Relaxed structures: MgSnO2

A uniaxial stress strained MgSnO2 along [010]. Positive strain is tensile. Indices refer to the conventional cell of the ordered crystal (Imma). The atoms and the rest of the lattice relaxed, so that the only stress is the imposed one.

MgSnO2 (Imma), unstable to distortion according to a learned potential, relaxed in r2SCAN+D3(BJ):
{"group": "Imma", "cell": {"a": 5.461, "b": 5.524, "c": 8.629}, "sites": [["Mg", "4e", 0, 0.25, 0.7151], ["O", "8g", 0.25, 0.0061, 0.25], ["Sn", "4e", 0, 0.25, 0.1267]]}

MgSnO2 (Imma), -1.2% uniaxial strain along [010], relaxed in r2SCAN+D3(BJ):
{"group": "Imma", "cell": {"a": 5.455, "b": 5.457, "c": 8.722}, "sites": [["Mg", "4e", 0, 0.25, 0.7116], ["O", "8g", 0.25, 0.0061, 0.25], ["Sn", "4e", 0, 0.25, 0.1268]]}

MgSnO2 (Imma), -1.2% uniaxial strain along [010], relaxed in PBE+D3(BJ):
{"group": "Imma", "cell": {"a": 5.509, "b": 5.525, "c": 8.582}, "sites": [["Mg", "4e", 0, 0.25, 0.5381], ["O", "8f", 0.2454, 0, 0], ["Sn", "4e", 0, 0.25, 0.1264]]}

MgSnO2 (Imma), -2.4% uniaxial strain along [010], relaxed in r2SCAN+D3(BJ):
{"group": "Imma", "cell": {"a": 5.391, "b": 5.449, "c": 8.816}, "sites": [["Mg", "4e", 0, 0.25, 0.5417], ["O", "8f", 0.244, 0, 0], ["Sn", "4e", 0, 0.25, 0.1231]]}

MgSnO2 (Imma), -2.4% uniaxial strain along [010], relaxed in PBE+D3(BJ):
{"group": "Imma", "cell": {"a": 5.442, "b": 5.521, "c": 8.659}, "sites": [["Mg", "4e", 0, 0.25, 0.5411], ["O", "8f", 0.2452, 0, 0], ["Sn", "4e", 0, 0.25, 0.1266]]}

MgSnO2 (Imma), -3.6% uniaxial strain along [010], relaxed in r2SCAN+D3(BJ):
{"group": "Imma", "cell": {"a": 5.325, "b": 5.443, "c": 8.91}, "sites": [["Mg", "4e", 0, 0.25, 0.5447], ["O", "8f", 0.244, 0, 0], ["Sn", "4e", 0, 0.25, 0.1229]]}

MgSnO2 (Imma), -3.6% uniaxial strain along [010], relaxed in PBE+D3(BJ):
{"group": "Imma", "cell": {"a": 5.375, "b": 5.517, "c": 8.74}, "sites": [["Mg", "4e", 0, 0.25, 0.5439], ["O", "8f", 0.2451, 0, 0], ["Sn", "4e", 0, 0.25, 0.1266]]}

MgSnO2 (Imma), -3.6% uniaxial strain along [010], other dimensions held, relaxed in r2SCAN+D3(BJ):
{"group": "Imma", "cell": {"a": 5.325, "b": 5.461, "c": 8.628}, "sites": [["Mg", "4e", 0, 0.25, 0.5437], ["O", "8f", 0.2436, 0, 0], ["Sn", "4e", 0, 0.25, 0.1261]]}

MgSnO2 (Imma), -3.6% uniaxial strain along [010], other dimensions held, relaxed in PBE+D3(BJ):
{"group": "Imma", "cell": {"a": 5.375, "b": 5.531, "c": 8.516}, "sites": [["Mg", "4e", 0, 0.25, 0.5434], ["O", "8f", 0.2449, 0, 0], ["Sn", "4e", 0, 0.25, 0.129]]}
